Relaxed structures: BaPt5

Biaxial strain was applied to BaPt5 in the (0001) plane. Positive strain is tensile. The atoms and the rest of the lattice relaxed, so that the only stress is the imposed one.

BaPt5 (P6/mmm), relaxed in PBE (GPAW):
{"group": "P6/mmm", "cell": {"a": 5.617, "c": 4.354}, "sites": [["Ba", "1a", 0, 0, 0], ["Pt", "2c", "1/3", "2/3", 0], ["Pt", "3g", 0, 0.5, 0.5]]}

BaPt5 (P6/mmm), -0.5% biaxial strain in the (0001) plane, relaxed in r2SCAN (VASP):
{"group": "P6/mmm", "cell": {"a": 5.555, "c": 4.331}, "sites": [["Ba", "1a", 0, 0, 0], ["Pt", "2c", "1/3", "2/3", 0], ["Pt", "3g", 0, 0.5, 0.5]]}

BaPt5 (P6/mmm), -0.5% biaxial strain in the (0001) plane, relaxed in PBE (GPAW):
{"group": "P6/mmm", "cell": {"a": 5.589, "c": 4.372}, "sites": [["Ba", "1a", 0, 0, 0], ["Pt", "2c", "1/3", "2/3", 0], ["Pt", "3g", 0, 0.5, 0.5]]}

BaPt5 (P6/mmm), -0.5% biaxial strain in the (0001) plane, relaxed in LAK (VASP):
{"group": "P6/mmm", "cell": {"a": 5.659, "c": 4.393}, "sites": [["Ba", "1a", 0, 0, 0], ["Pt", "2c", "1/3", "2/3", 0], ["Pt", "3g", 0, 0.5, 0.5]]}

BaPt5 (P6/mmm), -1% biaxial strain in the (0001) plane, relaxed in r2SCAN (VASP):
{"group": "P6/mmm", "cell": {"a": 5.527, "c": 4.349}, "sites": [["Ba", "1a", 0, 0, 0], ["Pt", "2c", "1/3", "2/3", 0], ["Pt", "3g", 0, 0.5, 0.5]]}

BaPt5 (P6/mmm), -1% biaxial strain in the (0001) plane, relaxed in PBE (GPAW):
{"group": "P6/mmm", "cell": {"a": 5.561, "c": 4.39}, "sites": [["Ba", "1a", 0, 0, 0], ["Pt", "2c", "1/3", "2/3", 0], ["Pt", "3g", 0, 0.5, 0.5]]}

BaPt5 (P6/mmm), -1% biaxial strain in the (0001) plane, relaxed in LAK (VASP):
{"group": "P6/mmm", "cell": {"a": 5.63, "c": 4.411}, "sites": [["Ba", "1a", 0, 0, 0], ["Pt", "2c", "1/3", "2/3", 0], ["Pt", "3g", 0, 0.5, 0.5]]}

BaPt5 (P6/mmm), -1.5% biaxial strain in the (0001) plane, relaxed in LAK (VASP):
{"group": "P6/mmm", "cell": {"a": 5.602, "c": 4.429}, "sites": [["Ba", "1a", 0, 0, 0], ["Pt", "2c", "1/3", "2/3", 0], ["Pt", "3g", 0, 0.5, 0.5]]}

BaPt5 (P6/mmm), -1.5% biaxial strain in the (0001) plane, other dimensions held, relaxed in r2SCAN (VASP):
{"group": "P6/mmm", "cell": {"a": 5.499, "c": 4.314}, "sites": [["Ba", "1a", 0, 0, 0], ["Pt", "2c", "1/3", "2/3", 0], ["Pt", "3g", 0, 0.5, 0.5]]}

BaPt5 (P6/mmm), -1.5% biaxial strain in the (0001) plane, other dimensions held, relaxed in PBE (GPAW):
{"group": "P6/mmm", "cell": {"a": 5.533, "c": 4.354}, "sites": [["Ba", "1a", 0, 0, 0], ["Pt", "2c", "1/3", "2/3", 0], ["Pt", "3g", 0, 0.5, 0.5]]}

BaPt5 (P6/mmm), -1.5% biaxial strain in the (0001) plane, other dimensions held, relaxed in LAK (VASP):
{"group": "P6/mmm", "cell": {"a": 5.602, "c": 4.374}, "sites": [["Ba", "1a", 0, 0, 0], ["Pt", "2c", "1/3", "2/3", 0], ["Pt", "3g", 0, 0.5, 0.5]]}
